Crystal record: CrPbP (P21/c)

The starting structure is that of RhSbAs (P21/c), with Rh replaced by Cr, As replaced by P, and Sb replaced by Pb.

VASP relaxed the atoms and the lattice in PBE, with PBE PAW potentials (P, Cr_pv, Pb_d), a 520 eV cutoff, Gaussian smearing of 0.1 eV and 5×5×4 k-points along the computed cell's own vectors. The spins are collinear and spin–orbit coupling is left out, so no moment has an orbital part. An atom's moment is the part within a sphere round it, so the atoms' moments needn't add up to the cell's. In a test, such moments on V to Ni lay typically 0.2 to 0.4 μB from measured ordered moments. In a test, a search of spin orders like the one below ended with antiparallel spins for three in four known antiferromagnets, and with parallel ones for seven in eight ferromagnets.

Computing times, on virtual CPUs of a shared Intel Xeon server
Method | k-points | Work | Runs | Total CPU time
PBE (VASP) | 5×5×4 | 1 cell of 12 atoms, relaxed | 8 | 3.7 h
A total includes any relaxation, mostly from another method's geometry, and further runs for band edges, spin states, other properties or references, whose cells and meshes can differ.

The PBE formation energy is against the pure elements, each relaxed by the same method, and has no fitted corrections. In a test on known compounds, such values lay typically 0.05 eV per atom from measured enthalpies, and over 0.18 in one case of ten.

The crystal is monoclinic (P21/c). Its 12-atom cell in extended XYZ format, in Å:
12
Lattice="6.1498 0 -0.1005 0 6.1999 0 -2.6914 0 6.4907" pbc="T T T"
P 1.618 4 0.477
P 3.186 0.901 2.668
P 1.84 2.199 5.914
P 0.273 5.299 3.722
Cr 1.451 5.813 1.846
Cr 3.353 2.713 1.299
Cr 2.008 0.387 4.544
Cr 0.105 3.487 5.091
Pb 0.141 2.225 2.387
Pb 4.663 5.325 0.758
Pb 3.318 3.975 4.003
Pb -1.205 0.875 5.632

Spin moments in μB, in the same order of atoms:
PBE: −0.11 −0.11 −0.11 −0.11 2.21 2.21 2.21 2.21 −0.02 −0.02 −0.02 −0.02

Net spin moment of the 12-atom cell: PBE gives 8.70 μB
Formation energy: PBE gives 0.130 eV/atom
Volume: PBE gives 20.48 Å³ per atom

In PBE the state given has parallel spins, and no gap or one of under 0.1 eV. Its spins started with sizes of 3 μB on Cr. The crystal was first relaxed from a start with parallel spins, and two other patterns of signs were then tried at that geometry. The first state is the one given. The nearest other had antiparallel spins that cancel, and lay 8 meV per atom of Cr above it. So small a difference leaves the true order open. The relaxation kept the symmetry of the atoms and their starting spins. Any distortions of under 0.02 Å were then averaged out.

As the formation energy is positive, the crystal is unstable against its elements in this method.